Relaxed structures: NaRhF6

Films of NaRhF6 with (001) faces were cut to different thicknesses. Each has the bulk's composition, and bare surfaces. The in-plane lattice was held at the bulk's, and all atoms relaxed.

NaRhF6 (Fm-3m), spin-polarized, relaxed in PBEsol:
{"group": "Fm-3m", "cell": {"a": 8.32}, "sites": [["F", "24e", 0, 0, 0.2759], ["Na", "4a", 0, 0, 0], ["Rh", "4b", 0, 0, 0.5]]}

The (001) surface of NaRhF6 (Fm-3m), 4.2 Å film, spin-polarized, relaxed in r2SCAN:
8
Lattice="5.8336 0 0 0 5.8336 0 0 0 16.7288" pbc="T T F"
F 0 0 6.543
Rh 0 0 8.364
F 1.336 1.336 8.364
F 4.497 1.336 8.364
Na 2.917 2.917 8.364
F 1.336 4.497 8.364
F 4.497 4.497 8.364
F 0 0 10.186

The (001) surface of NaRhF6 (Fm-3m), 4.2 Å film, spin-polarized, relaxed in PBEsol:
8
Lattice="5.8833 0 0 0 5.8833 0 0 0 16.7288" pbc="T T F"
F 0 0 6.53
Rh 0 0 8.364
F 1.334 1.334 8.364
F 4.549 1.334 8.364
Na 2.942 2.942 8.364
F 1.334 4.549 8.364
F 4.549 4.549 8.364
F 0 0 10.199

The (001) surface of NaRhF6 (Fm-3m), 8.3 Å film, spin-polarized, relaxed in r2SCAN:
16
Lattice="5.8336 0 0 0 5.8336 0 0 0 20.889" pbc="T T F"
F 0 0 6.438
Rh 0 0 8.25
F 1.331 1.331 8.269
F 4.502 1.331 8.269
F 1.331 4.502 8.269
F 4.502 4.502 8.269
Na 2.917 2.917 8.516
F 0 0 10.101
F 2.917 2.917 10.788
Na 0 0 12.373
F 1.586 1.586 12.62
F 4.248 1.586 12.62
Rh 2.917 2.917 12.639
F 1.586 4.248 12.62
F 4.248 4.248 12.62
F 2.917 2.917 14.451

The (001) surface of NaRhF6 (Fm-3m), 8.3 Å film, spin-polarized, relaxed in PBEsol:
16
Lattice="5.8833 0 0 0 5.8833 0 0 0 20.889" pbc="T T F"
F 0 0 6.391
Rh 0 0 8.222
F 1.326 1.326 8.236
F 4.557 1.326 8.236
F 1.326 4.557 8.236
F 4.557 4.557 8.236
Na 2.942 2.942 8.535
F 0 0 10.094
F 2.942 2.942 10.795
Na 0 0 12.354
F 1.615 1.615 12.653
F 4.268 1.615 12.653
Rh 2.942 2.942 12.667
F 1.615 4.268 12.653
F 4.268 4.268 12.653
F 2.942 2.942 14.498

The (001) surface of NaRhF6 (Fm-3m), 12.5 Å film, spin-polarized, relaxed in r2SCAN:
24
Lattice="5.8336 0 0 0 5.8336 0 0 0 25.0493" pbc="T T F"
F 0 0 6.484
Rh 0 0 8.301
F 1.329 1.329 8.304
F 4.505 1.329 8.304
F 1.329 4.505 8.304
F 4.505 4.505 8.304
Na 2.917 2.917 8.453
F 0 0 10.15
F 2.917 2.917 10.647
Na 0 0 12.525
F 1.601 1.601 12.525
F 4.233 1.601 12.525
Rh 2.917 2.917 12.525
F 1.601 4.233 12.525
F 4.233 4.233 12.525
F 2.917 2.917 14.402
F 0 0 14.899
Na 2.917 2.917 16.597
Rh 0 0 16.748
F 1.329 1.329 16.745
F 4.505 1.329 16.745
F 1.329 4.505 16.745
F 4.505 4.505 16.745
F 0 0 18.565

The (001) surface of NaRhF6 (Fm-3m), 12.5 Å film, spin-polarized, relaxed in PBEsol:
24
Lattice="5.8833 0 0 0 5.8833 0 0 0 25.0493" pbc="T T F"
F 0 0 6.427
Rh 0 0 8.261
F 1.325 1.325 8.262
F 4.558 1.325 8.262
F 1.325 4.558 8.262
F 4.558 4.558 8.262
Na 2.942 2.942 8.438
F 0 0 10.125
F 2.942 2.942 10.658
Na 0 0 12.525
F 1.622 1.622 12.525
F 4.262 1.622 12.525
Rh 2.942 2.942 12.525
F 1.622 4.262 12.525
F 4.262 4.262 12.525
F 2.942 2.942 14.391
F 0 0 14.924
Na 2.942 2.942 16.611
Rh 0 0 16.789
F 1.325 1.325 16.787
F 4.558 1.325 16.787
F 1.325 4.558 16.787
F 4.558 4.558 16.787
F 0 0 18.622
